Relaxed structures: Zn2SiGeP4

One point defect at a time was put into Zn2SiGeP4: Zn-on-Ge antisite; P-on-Zn antisite (site 1 of 2); Zn vacancy (site 2 of 2). The perfect cell has 40 atoms. Its lattice was held, and the atoms relaxed.

A neutral Zn-on-Ge antisite in Zn2SiGeP4 (I-4), 40-atom cell, relaxed in r2SCAN:
{"group": "I-4", "cell": {"a": 12.102, "c": 10.595}, "sites": [["Ge", "8g", 0.1009, 0.3005, 0.9994], ["P", "8g", 0.0448, 0.1532, 0.8727], ["P", "8g", 0.0474, 0.6449, 0.1264], ["P", "8g", 0.0525, 0.6553, 0.6282], ["P", "8g", 0.0549, 0.1461, 0.3692], ["P", "8g", 0.2476, 0.7503, 0.8744], ["Si", "2c", 0, 0.5, 0.25], ["Si", "8g", 0.1026, 0.8009, 0.7511], ["Zn", "2a", 0, 0, 0], ["Zn", "2b", 0, 0, 0.5], ["Zn", "2d", 0, 0.5, 0.75], ["Zn", "8g", 0.0978, 0.297, 0.4971], ["Zn", "8g", 0.0986, 0.8001, 0.2494]]}

A neutral Zn-on-Ge antisite in Zn2SiGeP4 (I-4), 40-atom cell, relaxed in PBEsol:
{"group": "I-4", "cell": {"a": 12.05, "c": 10.573}, "sites": [["Ge", "8g", 0.1008, 0.3005, 0.9994], ["P", "8g", 0.0453, 0.1522, 0.8725], ["P", "8g", 0.0486, 0.6452, 0.1263], ["P", "8g", 0.0515, 0.655, 0.6284], ["P", "8g", 0.054, 0.1463, 0.3698], ["P", "8g", 0.248, 0.7494, 0.8743], ["Si", "2c", 0, 0.5, 0.25], ["Si", "8g", 0.1027, 0.8011, 0.751], ["Zn", "2a", 0, 0, 0], ["Zn", "2b", 0, 0, 0.5], ["Zn", "2d", 0, 0.5, 0.75], ["Zn", "8g", 0.0976, 0.2969, 0.4971], ["Zn", "8g", 0.0986, 0.7998, 0.2492]]}

A neutral P-on-Zn antisite (site 1 of 2) in Zn2SiGeP4 (I-4), 40-atom cell, relaxed in r2SCAN:
{"group": "I-4", "cell": {"a": 12.102, "c": 10.595}, "sites": [["Ge", "2b", 0, 0, 0.5], ["Ge", "8g", 0.1025, 0.3104, 0.0014], ["P", "2a", 0, 0, 0], ["P", "8g", 0.0454, 0.6591, 0.6311], ["P", "8g", 0.0471, 0.1599, 0.8814], ["P", "8g", 0.0483, 0.6432, 0.1265], ["P", "8g", 0.0541, 0.1454, 0.369], ["P", "8g", 0.247, 0.2493, 0.1298], ["Si", "2c", 0, 0.5, 0.25], ["Si", "8g", 0.0996, 0.801, 0.7545], ["Zn", "2d", 0, 0.5, 0.75], ["Zn", "8g", 0.0981, 0.8012, 0.244], ["Zn", "8g", 0.1033, 0.2957, 0.4989]]}

A neutral P-on-Zn antisite (site 1 of 2) in Zn2SiGeP4 (I-4), 40-atom cell, relaxed in PBEsol:
{"group": "I-4", "cell": {"a": 12.05, "c": 10.573}, "sites": [["Ge", "2b", 0, 0, 0.5], ["Ge", "8g", 0.1029, 0.3111, 0.0017], ["P", "2a", 0, 0, 0], ["P", "8g", 0.0441, 0.659, 0.6319], ["P", "8g", 0.0473, 0.1585, 0.8821], ["P", "8g", 0.0494, 0.6435, 0.1263], ["P", "8g", 0.0537, 0.1464, 0.3691], ["P", "8g", 0.2482, 0.2502, 0.1305], ["Si", "2c", 0, 0.5, 0.25], ["Si", "8g", 0.0998, 0.8014, 0.7549], ["Zn", "2d", 0, 0.5, 0.75], ["Zn", "8g", 0.0976, 0.8016, 0.2433], ["Zn", "8g", 0.1035, 0.2954, 0.4989]]}

A neutral Zn vacancy (site 2 of 2) in Zn2SiGeP4 (I-4), 40-atom cell, relaxed in r2SCAN:
{"group": "I-4", "cell": {"a": 12.102, "c": 10.595}, "sites": [["Ge", "2a", 0, 0, 0], ["Ge", "8g", 0.1002, 0.3029, 0.4942], ["P", "8g", 0.0447, 0.1519, 0.3713], ["P", "8g", 0.0465, 0.645, 0.6256], ["P", "8g", 0.0519, 0.6481, 0.14], ["P", "8g", 0.053, 0.1498, 0.8751], ["P", "8g", 0.2459, 0.7539, 0.3735], ["Si", "2d", 0, 0.5, 0.75], ["Si", "8g", 0.101, 0.8001, 0.2477], ["Zn", "2b", 0, 0, 0.5], ["Zn", "8g", 0.0975, 0.3033, 0.0061], ["Zn", "8g", 0.1005, 0.7991, 0.7495]]}

A neutral Zn vacancy (site 2 of 2) in Zn2SiGeP4 (I-4), 40-atom cell, relaxed in PBEsol:
{"group": "I-4", "cell": {"a": 12.05, "c": 10.573}, "sites": [["Ge", "2a", 0, 0, 0], ["Ge", "8g", 0.1004, 0.3036, 0.4935], ["P", "8g", 0.0449, 0.1511, 0.3712], ["P", "8g", 0.0475, 0.6454, 0.6253], ["P", "8g", 0.05, 0.6435, 0.1438], ["P", "8g", 0.0533, 0.151, 0.8754], ["P", "8g", 0.2466, 0.7528, 0.3736], ["Si", "2d", 0, 0.5, 0.75], ["Si", "8g", 0.1009, 0.799, 0.2473], ["Zn", "2b", 0, 0, 0.5], ["Zn", "8g", 0.0962, 0.3038, 0.0073], ["Zn", "8g", 0.1001, 0.7993, 0.7495]]}
